Relaxed structures from a DFT study of Ru on Nb's site in LiNbO3 (R3c)

They can include metastable forms and reference structures, such as a clean host or a free molecule. Learned potentials proposed many of the starting structures, and made any amorphous part.

A periodic cell (Li38Nb37O114Ru, charge -1, atomic moments summing to 1.9 μB), relaxed in r2SCAN:
190
Lattice="7.7065 10.3818 4.6279 12.8441 -1.4831 -4.6279 -5.1376 11.8649 -4.6279" pbc="T T T"
Li 7.717 10.381 -9.225
O 8.362 8.913 -7.611
O 6.158 10.535 -7.614
O 8.624 11.691 -7.643
Li 5.187 8.902 -6.911
Li 10.249 8.915 -6.926
Li 7.704 13.31 -6.898
Ru 7.732 10.39 -6.354
Nb 10.275 5.929 -6.245
Nb 2.57 10.375 -6.237
Nb 10.277 14.829 -6.237
O 12.163 3.022 -5.369
O 9.281 4.563 -5.368
O 6.811 5.752 -5.37
O 11.949 5.757 -5.369
O 4.454 7.462 -5.369
O 9.586 7.461 -5.363
O 1.572 9.013 -5.373
O 11.831 9.029 -5.377
O -0.895 10.201 -5.372
O 9.316 10.201 -5.358
O 1.878 11.925 -5.372
O 12.155 11.917 -5.373
O 4.148 13.471 -5.371
O 6.806 14.661 -5.367
O 11.96 14.656 -5.366
O 9.595 16.38 -5.372
O 11.854 17.917 -5.365
O 6.678 9.055 -5.324
O 4.218 10.217 -5.341
O 7.043 11.931 -5.311
O 9.304 13.482 -5.348
Li 7.699 7.452 -4.666
Li 10.279 2.97 -4.622
Li 2.584 7.422 -4.617
Li 12.832 7.427 -4.627
Li 5.163 11.846 -4.642
Li -0.002 11.859 -4.626
Li 10.247 11.86 -4.647
Li 7.711 16.295 -4.616
Li 12.843 16.311 -4.62
Nb 5.23 8.906 -3.97
Nb 7.658 13.261 -3.976
Nb 10.283 0 -3.911
Nb 7.708 4.456 -3.929
Nb 12.868 4.453 -3.94
Nb -0.009 8.872 -3.942
Nb 10.241 8.921 -3.949
Nb 2.574 13.339 -3.932
Nb 12.838 13.339 -3.93
Nb -2.568 13.358 -3.919
Nb 10.27 17.801 -3.928
Nb 15.415 17.79 -3.912
O 8.6 -0.18 -3.05
O 5.824 1.538 -3.053
O 10.963 1.544 -3.052
O 3.563 3.078 -3.052
O 8.699 3.086 -3.059
O 13.841 3.084 -3.051
O 6.031 4.27 -3.055
O 11.179 4.272 -3.06
O 13.527 5.997 -3.053
O 0.991 7.528 -3.057
O 11.258 7.557 -3.06
O -1.689 8.716 -3.06
O 3.478 8.694 -3.063
O 13.733 8.726 -3.052
O 0.674 10.424 -3.059
O 10.955 10.445 -3.061
O -1.58 11.986 -3.057
O 13.837 11.981 -3.051
O 0.891 13.167 -3.06
O -1.87 14.904 -3.054
O 3.25 14.885 -3.056
O 8.352 14.879 -3.06
O 13.528 14.877 -3.054
O 0.991 16.429 -3.051
O 11.258 16.429 -3.055
O 16.406 16.41 -3.058
O 8.598 17.619 -3.058
O 13.724 17.606 -3.061
O 3.262 5.971 -3.046
O 8.398 5.985 -3.047
O 6.14 7.512 -3.039
O 8.59 8.72 -3.039
O 5.81 10.437 -3.006
O 16.098 10.436 -3.042
O 3.549 11.983 -3.041
O 8.704 11.984 -3.031
O 6.001 13.172 -3.028
O 11.168 13.168 -3.049
O 16.303 13.167 -3.043
O 6.111 16.435 -3.048
O 3.458 17.618 -3.048
O 10.97 19.338 -3.048
Li 7.708 1.483 -2.311
Li 0.013 5.932 -2.308
Li 5.144 5.929 -2.305
Li 10.284 5.941 -2.322
Li 15.41 5.937 -2.307
Li 2.58 10.356 -2.333
Li 7.703 10.383 -2.322
Li 12.836 10.382 -2.313
Li 0.004 14.829 -2.31
Li 5.131 14.825 -2.303
Li 10.244 14.82 -2.333
Li 15.409 14.823 -2.307
Li 7.703 19.268 -2.309
Nb 0 2.963 -1.611
Nb 5.139 2.964 -1.613
Nb 10.278 2.979 -1.617
Nb 7.701 7.412 -1.612
Nb 12.83 7.419 -1.622
Nb 17.989 7.41 -1.606
Nb 2.604 7.453 -1.644
Nb 0.004 11.859 -1.625
Nb 5.138 11.868 -1.608
Nb 10.27 11.862 -1.615
Nb 15.415 11.862 -1.607
Nb 2.565 16.309 -1.61
Nb 7.72 16.261 -1.643
Nb 12.835 16.308 -1.617
Nb 5.135 20.764 -1.61
O 7.037 17.834 -0.751
O 1.88 0.055 -0.73
O 4.149 1.599 -0.741
O 1.677 2.787 -0.729
O 6.816 2.791 -0.741
O 4.458 4.508 -0.739
O 9.583 4.513 -0.742
O 6.721 6.044 -0.728
O 11.85 6.05 -0.74
O 1.583 6.077 -0.748
O 4.257 7.238 -0.729
O 9.383 7.238 -0.739
O 14.512 7.242 -0.738
O 1.885 8.964 -0.737
O 7.022 8.952 -0.727
O 12.152 8.959 -0.738
O 17.314 8.952 -0.715
O 4.138 10.506 -0.725
O 9.283 10.497 -0.73
O 14.421 10.497 -0.736
O 19.566 10.495 -0.723
O 1.672 11.686 -0.736
O 6.81 11.689 -0.72
O 11.954 11.682 -0.74
O 17.092 11.684 -0.726
O 4.441 13.405 -0.721
O 9.588 13.397 -0.734
O 14.726 13.401 -0.737
O 1.577 14.94 -0.74
O 6.707 14.938 -0.726
O 11.849 14.938 -0.742
O 4.243 16.13 -0.734
O 9.389 16.127 -0.738
O 1.876 17.844 -0.739
O 4.14 19.403 -0.724
O 1.681 20.589 -0.72
Li 7.706 4.445 0.01
Li 2.572 4.466 -0.004
Li 5.137 8.903 0.008
Li 10.272 8.896 0.006
Li 15.414 8.898 0.007
Li 2.565 13.345 0.012
Li 7.707 13.343 0.009
Li 12.844 13.342 0.004
Li 5.147 17.786 -0.007
Nb 5.138 5.933 0.704
Nb 10.271 5.933 0.7
Nb 2.569 10.38 0.702
Nb 7.706 10.378 0.703
Nb 12.84 10.379 0.701
Nb 5.137 14.824 0.705
Nb 10.278 14.828 0.699
O 3.464 5.765 1.575
O 5.829 7.474 1.587
O 10.956 7.475 1.577
O 3.563 9.021 1.587
O 8.694 9.012 1.583
O 13.83 9.014 1.571
O 6.031 10.204 1.586
O 11.162 10.204 1.579
O 8.395 11.915 1.585
O 6.128 13.459 1.588
O 8.599 14.643 1.578
O 5.828 16.363 1.579
Li 7.708 7.409 2.33
Li 5.137 11.861 2.332
Li 10.279 11.863 2.325

A periodic cell (Li38Nb37O114Ru, charge +1, atomic moments summing to 1.9 μB), relaxed in r2SCAN:
190
Lattice="7.7065 10.3818 4.6279 12.8441 -1.4831 -4.6279 -5.1376 11.8649 -4.6279" pbc="T T T"
O 8.34 8.987 -7.612
O 6.178 10.506 -7.619
O 8.604 11.674 -7.617
Li 10.27 8.875 -6.968
Li 7.728 13.355 -6.953
Li 5.141 8.902 -6.93
Ru 7.698 10.395 -6.313
Nb 10.28 5.928 -6.239
Nb 2.564 10.379 -6.235
Nb 10.279 14.835 -6.238
O 12.159 3.024 -5.359
O 9.284 4.575 -5.358
O 6.824 5.752 -5.358
O 11.949 5.762 -5.354
O 4.488 7.488 -5.368
O 9.592 7.498 -5.386
O 1.577 9.016 -5.356
O 11.807 9.042 -5.371
O 6.772 9.083 -5.359
O -0.892 10.207 -5.356
O 4.25 10.198 -5.368
O 9.251 10.234 -5.394
O 7.007 11.795 -5.397
O 1.887 11.92 -5.359
O 12.154 11.931 -5.361
O 4.14 13.458 -5.359
O 9.259 13.461 -5.384
O 6.812 14.611 -5.369
O 11.947 14.651 -5.354
O 9.59 16.368 -5.354
O 11.854 17.913 -5.356
Li 10.277 2.968 -4.617
Li 2.583 7.416 -4.619
Li 7.721 7.423 -4.632
Li 12.843 7.428 -4.624
Li 5.107 11.844 -4.61
Li 0 11.867 -4.617
Li 10.27 11.895 -4.637
Li 7.702 16.307 -4.622
Li 12.843 16.31 -4.616
Nb 10.28 0.002 -3.928
Nb 7.705 4.448 -3.918
Nb 12.844 4.45 -3.921
Nb 0.005 8.905 -3.917
Nb 5.139 8.907 -3.925
Nb 10.281 8.852 -3.913
Nb -2.57 13.349 -3.915
Nb 12.848 13.347 -3.918
Nb 2.563 13.35 -3.918
Nb 7.72 13.382 -3.921
Nb 10.281 17.79 -3.913
Nb 15.399 17.798 -3.918
O 13.84 3.089 -3.05
O 6.141 7.539 -3.065
O -1.677 8.72 -3.051
O 8.588 8.716 -3.064
O 10.939 10.436 -3.088
O 5.822 10.451 -3.054
O 8.696 11.96 -3.106
O 6.034 13.158 -3.075
O 11.164 13.168 -3.056
O 8.613 -0.189 -3.042
O 5.816 1.536 -3.047
O 10.972 1.518 -3.03
O 3.559 3.084 -3.043
O 8.706 3.078 -3.046
O 6.032 4.266 -3.044
O 11.17 4.257 -3.041
O 3.251 5.989 -3.048
O 8.396 5.985 -3.046
O 13.523 5.99 -3.04
O 0.995 7.542 -3.042
O 11.254 7.515 -3.035
O 3.473 8.728 -3.044
O 13.73 8.712 -3.049
O 0.679 10.445 -3.038
O 16.098 10.435 -3.038
O -1.595 11.98 -3.036
O 3.556 11.988 -3.045
O 13.839 11.985 -3.04
O 0.882 13.168 -3.044
O 16.311 13.164 -3.041
O -1.885 14.889 -3.043
O 3.248 14.889 -3.041
O 8.408 14.877 -3.034
O 13.531 14.89 -3.043
O 0.994 16.44 -3.041
O 6.139 16.431 -3.047
O 11.275 16.431 -3.038
O 16.401 16.448 -3.041
O 3.465 17.619 -3.037
O 8.603 17.609 -3.04
O 13.732 17.625 -3.041
O 10.963 19.333 -3.041
Li 7.703 1.476 -2.306
Li 0.002 5.934 -2.304
Li 5.139 5.935 -2.31
Li 10.273 5.913 -2.29
Li 15.414 5.931 -2.301
Li 2.568 10.385 -2.299
Li 7.703 10.379 -2.333
Li 12.835 10.376 -2.317
Li 0.001 14.836 -2.303
Li 5.141 14.828 -2.31
Li 10.29 14.828 -2.293
Li 15.418 14.828 -2.303
Li 7.708 19.279 -2.303
Nb -0.003 2.967 -1.609
Nb 5.134 2.965 -1.605
Nb 10.259 2.96 -1.609
Nb 2.57 7.415 -1.605
Nb 7.704 7.415 -1.61
Nb 12.859 7.409 -1.594
Nb 17.986 7.406 -1.608
Nb -0.001 11.876 -1.607
Nb 5.141 11.866 -1.61
Nb 10.27 11.857 -1.625
Nb 15.413 11.859 -1.605
Nb 2.57 16.316 -1.604
Nb 7.701 16.33 -1.592
Nb 12.852 16.304 -1.603
Nb 5.141 20.771 -1.606
O 1.881 0.062 -0.723
O 4.141 1.605 -0.72
O 1.663 2.781 -0.714
O 6.812 2.786 -0.731
O 4.454 4.506 -0.729
O 9.596 4.496 -0.723
O 1.575 6.056 -0.731
O 6.711 6.053 -0.735
O 11.854 6.05 -0.727
O 4.245 7.239 -0.729
O 9.379 7.23 -0.731
O 14.526 7.237 -0.722
O 17.316 8.945 -0.712
O 1.888 8.958 -0.73
O 7.022 8.956 -0.737
O 12.159 8.952 -0.736
O 4.145 10.511 -0.729
O 9.277 10.498 -0.747
O 14.422 10.499 -0.729
O 19.564 10.494 -0.725
O 1.664 11.686 -0.721
O 6.816 11.689 -0.736
O 11.943 11.675 -0.747
O 17.095 11.677 -0.712
O 4.46 13.412 -0.738
O 9.592 13.397 -0.744
O 14.735 13.401 -0.73
O 1.575 14.954 -0.729
O 6.716 14.953 -0.731
O 11.854 14.951 -0.726
O 4.243 16.141 -0.725
O 9.382 16.136 -0.728
O 1.888 17.861 -0.718
O 7.017 17.86 -0.725
O 4.142 19.425 -0.706
O 1.68 20.595 -0.718
Li 0.011 0.007 -0.007
Li 2.567 4.45 0.009
Li 7.705 4.45 0.014
Li 5.138 8.902 0.01
Li 10.272 8.896 0.007
Li 15.421 8.896 0.015
Li 2.573 13.348 0.011
Li 7.709 13.347 0.008
Li 12.842 13.339 0.008
Li 5.132 17.806 0.014
Nb 5.139 5.933 0.705
Nb 10.277 5.935 0.713
Nb 2.569 10.378 0.711
Nb 7.708 10.381 0.703
Nb 12.841 10.379 0.704
Nb 5.138 14.827 0.705
Nb 10.273 14.828 0.709
O 3.461 5.752 1.586
O 5.825 7.471 1.588
O 10.958 7.471 1.591
O 3.561 9.021 1.591
O 8.703 9.022 1.583
O 13.839 9.018 1.582
O 6.034 10.197 1.583
O 11.166 10.203 1.583
O 8.387 11.921 1.582
O 6.128 13.467 1.586
O 8.599 14.648 1.586
O 5.818 16.374 1.587
Li 7.713 7.419 2.328
Li 5.142 11.857 2.325
Li 10.271 11.864 2.327

A periodic cell (Li38Nb37O114Ru, charge +3), relaxed in r2SCAN:
190
Lattice="7.7065 10.3818 4.6279 12.8441 -1.4831 -4.6279 -5.1376 11.8649 -4.6279" pbc="T T T"
O 8.349 9 -7.617
O 6.203 10.527 -7.606
O 8.585 11.606 -7.6
Li 5.089 8.906 -6.98
Li 10.293 8.85 -6.988
Li 7.739 13.413 -6.974
Ru 7.707 10.405 -6.38
Nb 10.289 5.935 -6.242
Nb 2.567 10.37 -6.239
Nb 10.27 14.844 -6.238
O 6.871 9.128 -5.464
O 12.152 3.024 -5.353
O 9.285 4.59 -5.353
O 4.515 7.512 -5.369
O 9.589 7.53 -5.409
O 11.796 9.051 -5.365
O -0.884 10.213 -5.354
O 4.303 10.181 -5.412
O 9.221 10.283 -5.447
O 7.032 11.755 -5.441
O 1.909 11.913 -5.357
O 12.159 11.937 -5.352
O 9.234 13.437 -5.414
O 6.82 14.59 -5.368
O 11.935 14.645 -5.354
O 11.856 17.908 -5.354
O 6.831 5.751 -5.349
O 11.946 5.769 -5.342
O 1.594 9.019 -5.341
O 4.137 13.458 -5.35
O 9.583 16.361 -5.341
Li 10.278 2.999 -4.627
Li 2.569 7.394 -4.625
Li 7.76 7.37 -4.592
Li 12.866 7.426 -4.625
Li 0.042 11.845 -4.63
Li 5.066 11.846 -4.584
Li 10.297 11.941 -4.59
Li 7.69 16.332 -4.624
Li 12.831 16.306 -4.624
Nb 10.25 0.053 -3.974
Nb -2.488 13.344 -3.99
Nb 7.721 4.443 -3.919
Nb 12.829 4.453 -3.907
Nb 10.318 8.834 -3.912
Nb 0.009 8.911 -3.906
Nb 5.063 8.898 -3.915
Nb 2.562 13.35 -3.91
Nb 7.743 13.421 -3.91
Nb 12.851 13.357 -3.918
Nb 10.285 17.784 -3.904
Nb 15.395 17.772 -3.949
O 3.25 6.007 -3.051
O 8.397 5.984 -3.053
O 6.144 7.565 -3.103
O 8.578 8.728 -3.129
O 13.728 8.709 -3.051
O 10.934 10.435 -3.099
O 5.844 10.457 -3.134
O 3.56 11.984 -3.056
O 8.705 11.963 -3.135
O 6.05 13.154 -3.096
O 11.172 13.174 -3.057
O 6.15 16.433 -3.051
O 8.63 -0.192 -3.042
O 5.813 1.537 -3.046
O 10.995 1.498 -3.01
O 3.556 3.085 -3.034
O 8.717 3.068 -3.046
O 13.838 3.092 -3.05
O 11.16 4.25 -3.03
O 6.034 4.264 -3.032
O 13.519 5.99 -3.031
O 1 7.548 -3.031
O 11.243 7.506 -3.018
O -1.672 8.721 -3.047
O 3.452 8.76 -3.018
O 16.104 10.434 -3.033
O 0.672 10.458 -3.03
O -1.628 11.977 -3.011
O 13.845 11.991 -3.031
O 0.869 13.164 -3.048
O 16.316 13.162 -3.045
O -1.915 14.866 -3.039
O 3.245 14.889 -3.032
O 8.436 14.885 -3.016
O 13.537 14.91 -3.044
O 0.997 16.446 -3.046
O 11.291 16.438 -3.027
O 16.406 16.46 -3.041
O 3.465 17.624 -3.034
O 8.608 17.612 -3.03
O 13.757 17.664 -3.015
O 10.961 19.336 -3.048
Li 7.709 10.383 -2.361
Li 7.701 1.469 -2.3
Li -0.003 5.934 -2.305
Li 10.267 5.906 -2.272
Li 15.418 5.928 -2.305
Li 5.138 5.953 -2.322
Li 2.554 10.407 -2.273
Li 12.834 10.372 -2.32
Li 0 14.843 -2.299
Li 5.149 14.829 -2.317
Li 10.31 14.834 -2.272
Li 15.429 14.831 -2.306
Li 7.712 19.286 -2.305
Nb -0.011 2.97 -1.607
Nb 5.154 2.996 -1.628
Nb 10.253 2.956 -1.598
Nb 2.55 7.393 -1.581
Nb 7.703 7.428 -1.621
Nb 12.877 7.409 -1.581
Nb 17.985 7.401 -1.608
Nb 0.006 11.889 -1.598
Nb 5.152 11.864 -1.621
Nb 10.272 11.854 -1.623
Nb 15.395 11.859 -1.62
Nb 2.58 16.312 -1.609
Nb 7.699 16.344 -1.58
Nb 12.867 16.299 -1.599
Nb 5.149 20.767 -1.608
O 6.699 6.068 -0.753
O 7.019 8.965 -0.757
O 9.279 10.496 -0.758
O 6.826 11.686 -0.758
O 11.948 11.667 -0.751
O 1.868 0.059 -0.718
O 4.143 1.589 -0.706
O 1.648 2.772 -0.697
O 6.806 2.781 -0.728
O 4.447 4.493 -0.72
O 9.6 4.493 -0.715
O 1.563 6.041 -0.718
O 11.851 6.058 -0.723
O 4.242 7.236 -0.73
O 9.373 7.234 -0.74
O 14.541 7.233 -0.716
O 17.329 8.94 -0.7
O 1.892 8.957 -0.723
O 12.168 8.954 -0.729
O 4.149 10.514 -0.74
O 14.438 10.502 -0.721
O 19.57 10.484 -0.715
O 1.663 11.689 -0.715
O 17.109 11.688 -0.705
O 4.478 13.41 -0.749
O 9.604 13.4 -0.741
O 14.744 13.401 -0.727
O 1.575 14.964 -0.726
O 6.72 14.958 -0.727
O 11.864 14.966 -0.714
O 4.242 16.145 -0.722
O 9.382 16.134 -0.72
O 1.885 17.87 -0.706
O 7.019 17.875 -0.716
O 4.149 19.43 -0.704
O 1.687 20.597 -0.717
Li 2.548 4.447 0.018
Li 7.702 4.462 0.01
Li 5.141 8.904 0.002
Li 10.271 8.899 0
Li 15.429 8.886 0.016
Li 7.713 13.343 0.002
Li 12.839 13.335 -0.001
Li 2.586 13.351 0.002
Li 5.14 17.812 0.016
Nb 5.141 5.938 0.706
Nb 10.281 5.937 0.717
Nb 2.574 10.374 0.717
Nb 7.708 10.381 0.696
Nb 12.84 10.377 0.706
Nb 5.145 14.829 0.705
Nb 10.268 14.832 0.717
O 3.459 5.734 1.596
O 5.826 7.47 1.591
O 10.959 7.477 1.597
O 3.568 9.019 1.597
O 8.71 9.029 1.578
O 13.857 9.026 1.596
O 6.036 10.19 1.579
O 11.17 10.207 1.591
O 8.378 11.925 1.578
O 6.129 13.467 1.592
O 8.6 14.649 1.599
O 5.812 16.383 1.597
Li 7.717 7.431 2.307
Li 5.151 11.847 2.293
Li 10.255 11.862 2.286
Li 7.711 10.375 4.518

A periodic cell (Li38Nb37O114Ru, charge -2, atomic moments summing to 1 μB), relaxed in r2SCAN:
190
Lattice="7.7065 10.3818 4.6279 12.8441 -1.4831 -4.6279 -5.1376 11.8649 -4.6279" pbc="T T T"
Li 7.712 10.394 -9.217
O 8.349 8.914 -7.607
O 6.136 10.54 -7.648
O 8.668 11.706 -7.632
Li 5.197 8.917 -6.916
Li 10.24 8.943 -6.915
Li 7.701 13.295 -6.912
Ru 7.709 10.399 -6.39
Nb 10.277 5.932 -6.249
Nb 2.571 10.382 -6.243
Nb 10.284 14.825 -6.248
O 12.164 3.016 -5.379
O 9.278 4.558 -5.381
O 6.804 5.755 -5.38
O 11.951 5.751 -5.378
O 4.433 7.451 -5.365
O 1.567 9.018 -5.38
O 11.868 9.016 -5.375
O -0.899 10.204 -5.378
O 1.878 11.932 -5.378
O 12.166 11.915 -5.38
O 4.154 13.477 -5.381
O 9.31 13.485 -5.351
O 6.812 14.666 -5.376
O 11.968 14.658 -5.373
O 9.6 16.376 -5.379
O 11.858 17.925 -5.375
O 9.598 7.44 -5.347
O 6.672 9.031 -5.281
O 4.214 10.212 -5.341
O 9.378 10.155 -5.326
O 7.047 11.929 -5.312
Li 7.714 7.452 -4.658
Li 5.166 11.837 -4.654
Li 10.244 11.844 -4.678
Li 10.286 2.973 -4.627
Li 2.583 7.438 -4.611
Li 12.817 7.423 -4.615
Li 0 11.858 -4.626
Li 7.717 16.286 -4.619
Li 12.838 16.318 -4.622
Nb 12.894 4.456 -3.959
Nb -0.012 8.861 -3.952
Nb 5.268 8.887 -3.998
Nb 10.221 8.992 -3.987
Nb 7.652 13.248 -3.992
Nb 10.25 17.821 -3.952
Nb 10.27 -0.004 -3.924
Nb 7.709 4.461 -3.942
Nb 2.582 13.344 -3.942
Nb 12.836 13.339 -3.94
Nb -2.564 13.366 -3.92
Nb 15.418 17.795 -3.917
O 8.581 -0.173 -3.055
O 5.832 1.543 -3.06
O 10.961 1.541 -3.059
O 3.567 3.078 -3.059
O 8.698 3.09 -3.07
O 13.854 3.079 -3.063
O 6.032 4.273 -3.066
O 11.191 4.265 -3.075
O 13.538 5.994 -3.06
O 0.98 7.522 -3.061
O 11.292 7.56 -3.067
O -1.693 8.717 -3.066
O 3.45 8.675 -3.055
O 0.677 10.42 -3.071
O 16.103 10.447 -3.053
O -1.561 11.983 -3.067
O 13.837 11.983 -3.059
O 0.903 13.173 -3.067
O 11.171 13.179 -3.051
O 16.301 13.174 -3.053
O -1.849 14.919 -3.063
O 3.255 14.891 -3.063
O 8.351 14.894 -3.065
O 13.526 14.879 -3.064
O 0.992 16.427 -3.052
O 11.256 16.447 -3.071
O 16.407 16.411 -3.065
O 3.456 17.622 -3.05
O 8.591 17.626 -3.063
O 13.723 17.613 -3.062
O 10.961 19.349 -3.062
O 3.261 5.958 -3.037
O 8.402 5.981 -3.05
O 6.133 7.491 -3.012
O 8.604 8.709 -3.019
O 13.751 8.744 -3.04
O 5.798 10.438 -3.011
O 10.983 10.459 -3.036
O 3.55 11.985 -3.048
O 8.71 11.986 -3.035
O 6.001 13.18 -3.029
O 6.104 16.438 -3.044
Li 10.296 5.958 -2.355
Li 2.588 10.351 -2.354
Li 10.24 14.829 -2.354
Li 7.711 1.489 -2.318
Li 0.022 5.931 -2.309
Li 5.144 5.923 -2.299
Li 15.403 5.949 -2.308
Li 7.702 10.379 -2.34
Li 12.844 10.39 -2.306
Li 0.011 14.827 -2.317
Li 5.131 14.823 -2.307
Li 15.407 14.827 -2.317
Li 7.699 19.264 -2.308
Nb 12.781 7.425 -1.653
Nb 2.619 7.481 -1.659
Nb 7.727 16.251 -1.654
Nb 0.004 2.962 -1.619
Nb 5.146 2.966 -1.621
Nb 10.288 2.986 -1.634
Nb 7.702 7.414 -1.614
Nb 17.989 7.416 -1.616
Nb 0.009 11.849 -1.637
Nb 5.143 11.861 -1.618
Nb 10.275 11.864 -1.618
Nb 15.415 11.866 -1.618
Nb 2.566 16.312 -1.616
Nb 12.825 16.312 -1.632
Nb 5.135 20.77 -1.615
O 4.17 1.598 -0.755
O 6.825 2.799 -0.751
O 1.573 6.078 -0.76
O 14.498 7.229 -0.758
O 11.849 14.937 -0.751
O 7.039 17.838 -0.759
O 1.881 0.056 -0.729
O 1.688 2.786 -0.743
O 4.464 4.513 -0.743
O 9.585 4.513 -0.747
O 6.73 6.039 -0.72
O 11.846 6.044 -0.739
O 4.257 7.239 -0.722
O 9.385 7.237 -0.735
O 1.878 8.968 -0.729
O 7.021 8.953 -0.726
O 12.152 8.965 -0.73
O 17.304 8.961 -0.736
O 4.145 10.504 -0.729
O 9.288 10.5 -0.731
O 14.418 10.503 -0.741
O 19.569 10.499 -0.735
O 1.684 11.691 -0.747
O 6.816 11.692 -0.727
O 11.956 11.698 -0.734
O 17.092 11.696 -0.744
O 4.441 13.404 -0.73
O 9.586 13.402 -0.741
O 14.721 13.404 -0.748
O 1.584 14.941 -0.746
O 6.71 14.939 -0.73
O 4.246 16.132 -0.741
O 9.392 16.132 -0.74
O 1.872 17.845 -0.744
O 4.137 19.407 -0.731
O 1.679 20.595 -0.726
Li 7.709 4.445 0.005
Li 2.579 4.477 -0.021
Li 5.138 8.905 0.001
Li 10.272 8.896 -0.001
Li 15.395 8.892 -0.012
Li 2.57 13.347 -0.001
Li 7.71 13.346 -0.001
Li 12.847 13.348 0
Li 5.151 17.782 -0.015
Nb 5.144 5.935 0.701
Nb 10.271 5.933 0.695
Nb 2.568 10.386 0.695
Nb 7.708 10.381 0.696
Nb 12.84 10.383 0.699
Nb 5.138 14.822 0.697
Nb 10.281 14.829 0.693
O 3.47 5.778 1.573
O 5.836 7.478 1.583
O 10.953 7.477 1.572
O 3.569 9.026 1.575
O 8.693 9.014 1.577
O 13.818 9.015 1.568
O 6.033 10.213 1.579
O 11.16 10.213 1.579
O 8.403 11.916 1.576
O 6.129 13.456 1.578
O 8.599 14.642 1.565
O 5.833 16.356 1.568
Li 7.709 7.41 2.325
Li 5.136 11.867 2.321
Li 10.286 11.87 2.323
